Crystal record: Ta4Ru3 (P6/mmm)

Ta4Ru3 was built from Ta4Co3 (P6/mmm) by replacing Co by Ru.

How was it computed?
Our DFT code relaxed the cell in r2SCAN, with our DFT code's soft PAW datasets, plane waves to 500 eV, Gaussian smearing of 0.1 eV. That geometry also served for the hybrid HSE06 (our DFT code) and the hybrid HSE12s+SOC (our DFT code). A copy was also relaxed with PBEsol (our DFT code).

Computing times, on virtual CPUs of a shared AMD EPYC server
Method | k-points | One run
r2SCAN (our DFT code) | 9×9×7 | 33 s on 1 CPU
PBEsol (our DFT code) | 9×9×7 | 24 s on 1 CPU
TPSS (VASP) | 9×9×7 | not given
MS-PBEl (VASP) | 9×9×7 | not given
HSE06 (our DFT code) | 7×7×6 | 45 s on 4 CPUs
HSE12s+SOC (our DFT code) | 7×7×6 | 1.9 min on 16 CPUs
One run is the wall time to compute the 7-atom cell from scratch, at fixed geometry with those k-points, plus any analysis of its bands, orbitals and charges, which differs between methods.

HSE06 tends to make a metal's bands too wide and its moments too large, so a GGA is often nearer to measurement. HSE12s+SOC tends to make a metal's bands too wide and its moments too large, so a GGA is often nearer to measurement. HSE12s is a refit of the screened hybrid HSE06, with more exact exchange of half the range. The density of states is a broadened average over interpolated bands, and can be 20% or more from the value at the Fermi level itself.

Where are the atoms?
Hexagonal, P6/mmm (No. 191), with a = 5.146 Å, c = 4.971 Å
Ru 3g (0, 1/2, 1/2)
Ta 2c (1/3, 2/3, 0), 2e (0, 0, 0.251)

What does the calculation predict?
Property | Method and value
Formation energy (eV/atom) | r2SCAN gives −0.175, PBEsol gives −0.145
Volume per atom (Å³) | r2SCAN gives 16.29, PBEsol gives 16.03
Bulk modulus (GPa) | PBEsol gives 261
Density of states at E_F (states/eV per atom) | r2SCAN gives 1.40, HSE06 gives 1.04, PBEsol gives 1.47, HSE12s+SOC gives 0.96
Shear modulus (GPa) | PBEsol gives 88
Debye temperature from elasticity (K) | PBEsol gives 319
Highest phonon at Γ (cm⁻¹) | PBEsol gives 290

It has no band gap in r2SCAN, and the states at the Fermi level are mainly Ru d and Ta d. It has none in HSE06 or HSE12s+SOC either.

What is known of its stability?
At 0 K, PBEsol finds an imaginary vibration in a supercell of 189 atoms, which may only come from too few k-points, though PBEsol in the program VASP finds no imaginary vibration at the zone centre.